Relaxed structures: ZnGeSn2O6

In ZnGeSn2O6, one Ge atom in 4 was replaced by Al, In or Bi. All runs used one cell of 40 atoms, in which the atoms and the lattice relaxed.

ZnGeSn2O6 (R3), relaxed in r2SCAN:
{"group": "R3", "cell": {"a": 5.414, "c": 14.12}, "sites": [["Ge", "3a", 0, 0, 0.2258], ["O", "9b", 0.0137, 0.3668, 0.7591], ["O", "9b", 0.0227, 0.6191, 0.2629], ["Sn", "3a", 0, 0, 0.0018], ["Sn", "3a", 0, 0, 0.4969], ["Zn", "3a", 0, 0, 0.7126]]}

ZnGeSn2O6 (R3), relaxed in r2SCAN+SOC:
{"group": "R3", "cell": {"a": 5.414, "c": 14.12}, "sites": [["Ge", "3a", 0, 0, 0.7741], ["O", "9b", 0.0334, 0.3469, 0.5743], ["O", "9b", 0.0701, 0.7141, 0.0705], ["Sn", "3a", 0, 0, 0.5031], ["Sn", "3a", 0, 0, 0.9982], ["Zn", "3a", 0, 0, 0.2874]]}

Al substituting for Ge in ZnGeSn2O6 (R3), 1 in 4, relaxed in r2SCAN:
{"group": "R3", "cell": {"a": 10.738, "c": 14.387}, "sites": [["Al", "3a", 0, 0, 0.1941], ["Ge", "9b", 0.1496, 0.8078, 0.5542], ["O", "9b", 0.0046, 0.8437, 0.4213], ["O", "9b", 0.007, 0.1668, 0.9224], ["O", "9b", 0.0074, 0.1656, 0.246], ["O", "9b", 0.01, 0.3375, 0.4141], ["O", "9b", 0.0462, 0.7104, 0.9404], ["O", "9b", 0.1463, 0.6807, 0.4427], ["O", "9b", 0.1473, 0.1355, 0.0993], ["O", "9b", 0.1632, 0.0655, 0.6043], ["Sn", "3a", 0, 0, 0.5036], ["Sn", "3a", 0, 0, 0.9931], ["Sn", "9b", 0.0166, 0.5142, 0.0012], ["Sn", "9b", 0.1531, 0.3362, 0.8328], ["Zn", "3a", 0, 0, 0.7053], ["Zn", "9b", 0.0083, 0.5095, 0.7275]]}

Al substituting for Ge in ZnGeSn2O6 (R3), 1 in 4, relaxed in PBEsol:
{"group": "R3", "cell": {"a": 10.743, "c": 14.359}, "sites": [["Al", "3a", 0, 0, 0.1938], ["Ge", "9b", 0.1505, 0.8141, 0.5524], ["O", "9b", 0.0052, 0.1641, 0.2472], ["O", "9b", 0.0058, 0.8406, 0.424], ["O", "9b", 0.0108, 0.1728, 0.9252], ["O", "9b", 0.011, 0.3346, 0.4176], ["O", "9b", 0.0451, 0.707, 0.9403], ["O", "9b", 0.1466, 0.1361, 0.0992], ["O", "9b", 0.1508, 0.6802, 0.4403], ["O", "9b", 0.1618, 0.0552, 0.6038], ["Sn", "3a", 0, 0, 0.5025], ["Sn", "3a", 0, 0, 0.9914], ["Sn", "9b", 0.0156, 0.5132, 0], ["Sn", "9b", 0.1552, 0.3361, 0.832], ["Zn", "3a", 0, 0, 0.7076], ["Zn", "9b", 0.0091, 0.5091, 0.7242]]}

Al substituting for Ge in ZnGeSn2O6 (R3), 1 in 4, relaxed in r2SCAN+SOC:
{"group": "R3", "cell": {"a": 10.737, "c": 14.387}, "sites": [["Al", "3a", 0, 0, 0.1947], ["Ge", "9b", 0.1499, 0.808, 0.5548], ["O", "9b", 0.0046, 0.8437, 0.4219], ["O", "9b", 0.0069, 0.1668, 0.923], ["O", "9b", 0.0074, 0.1657, 0.2466], ["O", "9b", 0.01, 0.3375, 0.4148], ["O", "9b", 0.0462, 0.7105, 0.9411], ["O", "9b", 0.1464, 0.6807, 0.4433], ["O", "9b", 0.1472, 0.1355, 0.0999], ["O", "9b", 0.1632, 0.0654, 0.6049], ["Sn", "3a", 0, 0, 0.5042], ["Sn", "3a", 0, 0, 0.9937], ["Sn", "9b", 0.0166, 0.5143, 0.0018], ["Sn", "9b", 0.1532, 0.3362, 0.8335], ["Zn", "3a", 0, 0, 0.706], ["Zn", "9b", 0.0082, 0.5095, 0.7282]]}

In substituting for Ge in ZnGeSn2O6 (R3), 1 in 4, relaxed in r2SCAN:
{"group": "R3", "cell": {"a": 10.843, "c": 14.298}, "sites": [["Ge", "9b", 0.013, 0.5224, 0.2279], ["In", "3a", 0, 0, 0.2156], ["O", "9b", 0.0032, 0.326, 0.7551], ["O", "9b", 0.0106, 0.6404, 0.9158], ["O", "9b", 0.0225, 0.8391, 0.4291], ["O", "9b", 0.0787, 0.1927, 0.9389], ["O", "9b", 0.1455, 0.0021, 0.5927], ["O", "9b", 0.1536, 0.1409, 0.1019], ["O", "9b", 0.156, 0.6689, 0.4163], ["O", "9b", 0.1588, 0.4732, 0.9332], ["Sn", "3a", 0, 0, 0.4926], ["Sn", "3a", 0, 0, 0.9981], ["Sn", "9b", 0.004, 0.5036, 0.4977], ["Sn", "9b", 0.1568, 0.3377, 0.3358], ["Zn", "3a", 0, 0, 0.7134], ["Zn", "9b", 0.0065, 0.5078, 0.7194]]}

In substituting for Ge in ZnGeSn2O6 (R3), 1 in 4, relaxed in PBEsol:
{"group": "R3", "cell": {"a": 10.855, "c": 14.267}, "sites": [["Ge", "9b", 0.0092, 0.5183, 0.2235], ["In", "3a", 0, 0, 0.2142], ["O", "9b", 0.0081, 0.3404, 0.4234], ["O", "9b", 0.0155, 0.6998, 0.2537], ["O", "9b", 0.0215, 0.8375, 0.4313], ["O", "9b", 0.0674, 0.1919, 0.9376], ["O", "9b", 0.1473, 0.0052, 0.5946], ["O", "9b", 0.1533, 0.1426, 0.1002], ["O", "9b", 0.1586, 0.6721, 0.4197], ["O", "9b", 0.1598, 0.4745, 0.9333], ["Sn", "3a", 0, 0, 0.4943], ["Sn", "3a", 0, 0, 0.9966], ["Sn", "9b", 0.0032, 0.5023, 0.4965], ["Sn", "9b", 0.1583, 0.3369, 0.3348], ["Zn", "3a", 0, 0, 0.7123], ["Zn", "9b", 0.0048, 0.5073, 0.7161]]}

In substituting for Ge in ZnGeSn2O6 (R3), 1 in 4, relaxed in r2SCAN+SOC:
{"group": "R3", "cell": {"a": 10.842, "c": 14.297}, "sites": [["Ge", "9b", 0.0131, 0.5223, 0.2281], ["In", "3a", 0, 0, 0.2156], ["O", "9b", 0.0032, 0.326, 0.7551], ["O", "9b", 0.0104, 0.6402, 0.9157], ["O", "9b", 0.0224, 0.8392, 0.429], ["O", "9b", 0.0789, 0.1928, 0.939], ["O", "9b", 0.1455, 0.002, 0.5927], ["O", "9b", 0.1536, 0.1409, 0.1019], ["O", "9b", 0.156, 0.6688, 0.4162], ["O", "9b", 0.1587, 0.4732, 0.9332], ["Sn", "3a", 0, 0, 0.4926], ["Sn", "3a", 0, 0, 0.9981], ["Sn", "9b", 0.0041, 0.5036, 0.4977], ["Sn", "9b", 0.1568, 0.3377, 0.3358], ["Zn", "3a", 0, 0, 0.7134], ["Zn", "9b", 0.0065, 0.5078, 0.7194]]}

Bi substituting for Ge in ZnGeSn2O6 (R3), 1 in 4, relaxed in r2SCAN:
{"group": "R3", "cell": {"a": 10.962, "c": 14.2}, "sites": [["Bi", "3a", 0, 0, 0.2277], ["Ge", "9b", 0.0094, 0.483, 0.221], ["O", "9b", 0.0004, 0.8236, 0.7512], ["O", "9b", 0.0155, 0.8455, 0.4246], ["O", "9b", 0.0276, 0.3424, 0.4357], ["O", "9b", 0.0358, 0.1811, 0.9316], ["O", "9b", 0.0539, 0.6852, 0.9337], ["O", "9b", 0.1285, 0.4559, 0.9294], ["O", "9b", 0.1538, 0.1446, 0.097], ["O", "9b", 0.1602, 0.0246, 0.5917], ["Sn", "3a", 0, 0, 0.4957], ["Sn", "3a", 0, 0, 0.9977], ["Sn", "9b", 0.0042, 0.5071, 0.4969], ["Sn", "9b", 0.1614, 0.8263, 0.3354], ["Zn", "3a", 0, 0, 0.7137], ["Zn", "9b", 0.1664, 0.3352, 0.0439]]}

Bi substituting for Ge in ZnGeSn2O6 (R3), 1 in 4, relaxed in PBEsol:
{"group": "R3", "cell": {"a": 10.94, "c": 14.217}, "sites": [["Bi", "3a", 0, 0, 0.2279], ["Ge", "9b", 0.0047, 0.4901, 0.2198], ["O", "9b", 0.0141, 0.8438, 0.4232], ["O", "9b", 0.0234, 0.3414, 0.4315], ["O", "9b", 0.0305, 0.1794, 0.9319], ["O", "9b", 0.0452, 0.6868, 0.9341], ["O", "9b", 0.131, 0.4566, 0.9288], ["O", "9b", 0.1533, 0.1466, 0.098], ["O", "9b", 0.1562, 0.0231, 0.5947], ["O", "9b", 0.1602, 0.672, 0.4232], ["Sn", "3a", 0, 0, 0.4956], ["Sn", "3a", 0, 0, 0.9986], ["Sn", "9b", 0.0046, 0.5048, 0.4961], ["Sn", "9b", 0.1628, 0.827, 0.3343], ["Zn", "3a", 0, 0, 0.7096], ["Zn", "9b", 0.1645, 0.3343, 0.0445]]}

Bi substituting for Ge in ZnGeSn2O6 (R3), 1 in 4, relaxed in r2SCAN+SOC:
{"group": "R3", "cell": {"a": 10.963, "c": 14.2}, "sites": [["Bi", "3a", 0, 0, 0.2281], ["Ge", "9b", 0.0092, 0.4828, 0.2207], ["O", "9b", 0.0003, 0.8236, 0.7514], ["O", "9b", 0.0158, 0.8455, 0.4249], ["O", "9b", 0.0278, 0.3424, 0.4359], ["O", "9b", 0.0357, 0.1809, 0.9314], ["O", "9b", 0.0539, 0.6854, 0.9338], ["O", "9b", 0.128, 0.4552, 0.9296], ["O", "9b", 0.1541, 0.145, 0.0968], ["O", "9b", 0.1602, 0.0248, 0.5917], ["Sn", "3a", 0, 0, 0.4957], ["Sn", "3a", 0, 0, 0.9977], ["Sn", "9b", 0.0041, 0.5072, 0.4968], ["Sn", "9b", 0.1614, 0.8262, 0.3354], ["Zn", "3a", 0, 0, 0.7138], ["Zn", "9b", 0.1666, 0.3354, 0.0437]]}
